Crystal record: KNaNb2O6 (Pmm2)

The starting structure is that of KNbO3 (Amm2), with 1/2 of the K replaced by Na in one ordered arrangement.

How was it computed?
Structure relaxed by PBEsol in the program VASP. Also run on that structure: the hybrid HSE06 (Quantum ESPRESSO). Relaxed separately: the machine-learned potential MACE-MPA-0 and SCAN (VASP).

Computing times, on virtual CPUs of a shared Intel Xeon server
Method | k-points | One run
PBEsol (VASP) | 7×5×5 | not given
SCAN (VASP) | 7×5×5 | not given
HSE06 (Quantum ESPRESSO) | 4×3×3 | 8.4 min on 16 CPUs
MACE-MPA-0 | n/a | under 1 s on 1 CPU
One run is the wall time to compute the 10-atom cell from scratch, at fixed geometry with those k-points, plus any analysis of its bands, orbitals and charges, which differs between methods.

Where are the atoms?
The crystal is orthorhombic (Pmm2). Its primitive cell in extended XYZ format, in Å:
10
Lattice="3.9375 0 0 0 5.6391 0 0 0 5.6678" pbc="T T T"
O 0 1.418 1.593
O 0 4.221 1.593
O 1.969 0 0.195
O 0 4.217 4.451
O 0 1.422 4.451
O 1.969 2.82 3.075
Na 1.969 2.82 5.577
K 1.969 0 2.924
Nb 0 0 0.025
Nb 0 2.82 2.845

Nb has 6 O at 1.88 to 2.13 Å.

What does the calculation predict?
Property | PBEsol | HSE06 | MACE-MPA-0 | SCAN
Band gap (eV) | 1.95 | 3.29 | n/a | 2.36
Formation energy (eV/atom) | −2.618 | n/a | −2.584 | −2.694
Volume per atom (Å³) | 12.58 | n/a | 13.42 | 12.95
Harmonic-mean electron mass (m_e) | 0.463 | n/a | n/a | n/a

In PBEsol the gap is indirect; the valence edge is mainly O p; the conduction edge is mainly Nb d.

What has been measured?
A sample of this composition has been made, with a cell that fits Amm2 (Dwivedi et al., 2018).

What is known of its stability?
At 0 K, MACE-MPA-0 finds it unstable against strain.